Computed properties of C2H9N4O4Bi (Cc)

This crystal was built from C2H9N4O4P (Cc) by replacing P by Bi.

How was it computed?
VASP relaxed the cell in HSE06+D3, with PBE PAW potentials (H, C, N, O, Bi_d), a 520 eV cutoff, Gaussian smearing of 0.02 eV, 25% exact exchange screened at 0.2 1/Å, and energies, forces and stresses corrected to twice the k-points along each axis by r2SCAN's change. A copy was also relaxed with r2SCAN+D3(BJ) (our DFT code).

Computing times, on virtual CPUs of a shared AMD EPYC server
Method | k-points | One run
HSE06+D3 (VASP) | 3×3×1 | not given
r2SCAN+D3(BJ) (our DFT code) | 5×5×2 | 2.3 min on 1 CPU
MVS (VASP) | 5×5×2 | not given
r2SCAN+rVV10 (our DFT code) | 5×5×2 | 36 s on 2 CPUs
RS-DDH (our DFT code) | 3×3×1 | 97 s on 1 CPU
HSE06+BSE (VASP) | 5×5×2 | not given
One run is the wall time to compute the 40-atom cell from scratch, at fixed geometry with those k-points, plus any analysis of its bands, orbitals and charges, which differs between methods. One run of RS-DDH (our DFT code) leaves out the run for its permittivity. Semilocal runs correct the energies, forces and stresses of HSE06+D3 (VASP) for a coarse k-mesh, and a single run's time leaves them out. The time of a method with +BSE in its name includes its semilocal bands and screening, but not the run whose gap it borrows.

An atom moved by 2.0 Å as the cell relaxed, so its bonds may not be those that it was built with. Spin-orbit coupling is left out of the properties listed below, though the crystal holds Bi. The formation energy's elemental references include diamond-cubic C. HSE06+D3 (VASP): In tests on layered crystals, this functional mostly had a layer's own lattice within 1%, but put the layers 2 to 3% too far apart. The HSE06+D3 k-mesh is coarse, which can put its gap about 0.05 eV off.

Where are the atoms?
data_C2H9N4O4Bi
_symmetry_space_group_name_H-M 'Cc'
_symmetry_Int_Tables_number 9
_cell_length_a 6.584
_cell_length_b 6.892
_cell_length_c 17.091
_cell_angle_alpha 90
_cell_angle_beta 96.94
_cell_angle_gamma 90
loop_
_atom_site_label
_atom_site_fract_x
_atom_site_fract_y
_atom_site_fract_z
H1 0.2561 0.1825 0.5435
H2 0.3382 0.4422 0.2546
H3 0.384 0.5192 0.3514
H4 0.228 0.0936 0.4026
H5 0.4228 0.0442 0.3433
H6 0.0738 0.1195 0.6806
H7 0.0836 0.3137 0.1374
H8 0.3783 0.6587 0.1367
H9 0.2332 0.4241 0.4578
C1 0.1393 0.0239 0.7945
C2 0.3959 0.0969 0.7094
N1 0.4421 0.4814 0.3004
N2 0.2752 0.0307 0.3538
N3 0.1963 0.0912 0.7255
N4 0.4313 0.1993 0.644
O1 0.0344 0.4909 0.2495
O2 0.3668 0.4013 0.1177
O3 0.1658 0.1988 0.4944
O4 0.2472 0.5533 0.4346
Bi1 0.3603 0.2422 0.0195

What is known of its stability?
At 0 K, the machine-learned potential SevenNet-0+D3(BJ) finds no imaginary vibration at the zone centre.

What does the calculation predict?
Property | HSE06+D3 | r2SCAN+D3(BJ)
Band gap (eV) | 4.88 | 3.99
Formation energy (eV/atom) | n/a | −0.632
Volume per atom (Å³) | 9.62 | 9.43

In HSE06+D3 the gap is direct. The hybrid RS-DDH in our DFT code disagrees on the band gap, giving 6.27 eV. Excitons were added by the Bethe-Salpeter equation (HSE06+BSE, in VASP), on PBEsol bands moved rigidly to the gap of HSE06+D3. In tests, such excitons' binding energies lay up to 35% above those of published calculations. The ions are held still. In a polar crystal their screening weakens the real binding, at times severalfold if it is well under 1 eV. The equation's k-mesh and limited bands can put its refractive index 5% off, or 10% near the absorption edge. HSE06's gap is often 1 to 3 eV too narrow in a wide-gap crystal, and about 1 eV in a thin film, which puts the excitons too low by as much, and an index up to 15% too high. In HSE06+BSE, the lowest direct exciton's binding energy is 1.67 eV, the lowest bright exciton's energy is 3.44 eV and the mean refractive index at 589 nm is 1.89. The binding energy counts from the smallest direct gap, and that exciton is dark or weak.